Magnetic moments of Hf2Zr7Co2As4 (P4/mbm)

The starting structure is that of Zr9Ni2P4 (P4/mbm), with Ni replaced by Co, P replaced by As, and the Zr on one of its sites replaced by Hf.

Method
VASP relaxed the atoms and the lattice in PBE, with PBE PAW potentials (Co, As, Zr_sv, Hf_pv), a 520 eV cutoff, Gaussian smearing of 0.1 eV and 2×2×7 k-points along the computed cell's own vectors. The spins are collinear and spin–orbit coupling is left out, so no moment has an orbital part. An atom's moment is the part within a sphere round it, so the atoms' moments needn't add up to the cell's.

Computing times, on virtual CPUs of a shared server
Method | k-points | Work | Runs | Total CPU time
PBE (VASP) | 2×2×7 | 1 cell of 30 atoms, relaxed | 5 | 8.5 h
A total includes any relaxation, mostly from another method's geometry, and further runs for band edges, spin states, other properties or references, whose cells and meshes can differ.

The PBE formation energy is against the pure elements, each relaxed by the same method, and has no fitted corrections. In a test on known compounds, such values lay typically 0.05 eV per atom from measured enthalpies, and over 0.18 in one case of ten. It doesn't show whether the crystal is stable against other compounds.

Structure
The crystal is tetragonal (P4/mbm). Its 30-atom cell in POSCAR format:
Hf2Zr7Co2As4
1.0
12.3238 0 0
0 12.3238 0
0 0 3.7093
Co As Zr Hf
4 8 14 4
Direct
0.2469 0.2531 0
0.2531 0.7531 0
0.7469 0.2469 0
0.7531 0.7469 0
0.2263 0.0544 0
0.0544 0.7737 0
0.9456 0.2263 0
0.7737 0.9456 0
0.2737 0.5544 0
0.7263 0.4456 0
0.5544 0.7263 0
0.4456 0.2737 0
0 0 0
0.5 0.5 0
0.1102 0.1834 0.5
0.1834 0.8898 0.5
0.8166 0.1102 0.5
0.8898 0.8166 0.5
0.3898 0.6834 0.5
0.6102 0.3166 0.5
0.6834 0.6102 0.5
0.3166 0.3898 0.5
0.3834 0.1166 0.5
0.1166 0.6166 0.5
0.8834 0.3834 0.5
0.6166 0.8834 0.5
0.0949 0.4051 0
0.4051 0.9051 0
0.5949 0.0949 0
0.9051 0.5949 0

Spin moments in μB, in the same order of atoms:
PBE: 0.00 0.00 0.00 0.00 0.00 0.00 0.00 0.00 0.00 0.00 0.00 0.00 0.00 0.00 0.00 0.00 0.00 0.00 0.00 0.00 0.00 0.00 0.00 0.00 0.00 0.00 0.00 0.00 0.00 0.00

Results
Net spin moment of the 30-atom cell: PBE gives 0.00 μB
Formation energy: PBE gives −0.818 eV/atom
Volume: PBE gives 18.78 Å³ per atom

In PBE the state given has no atom with a moment of 0.1 μB or more, and no gap or one of under 0.1 eV. Its spins started with sizes of 2.5 μB on Co. The crystal was first relaxed from a start with parallel spins, and two other patterns of signs were then tried at that geometry. Both ended with much the same moments as the first. An order that wasn't tried may lie lower. The relaxation kept the symmetry of the atoms and their starting spins. Any distortions of under 0.02 Å were then averaged out.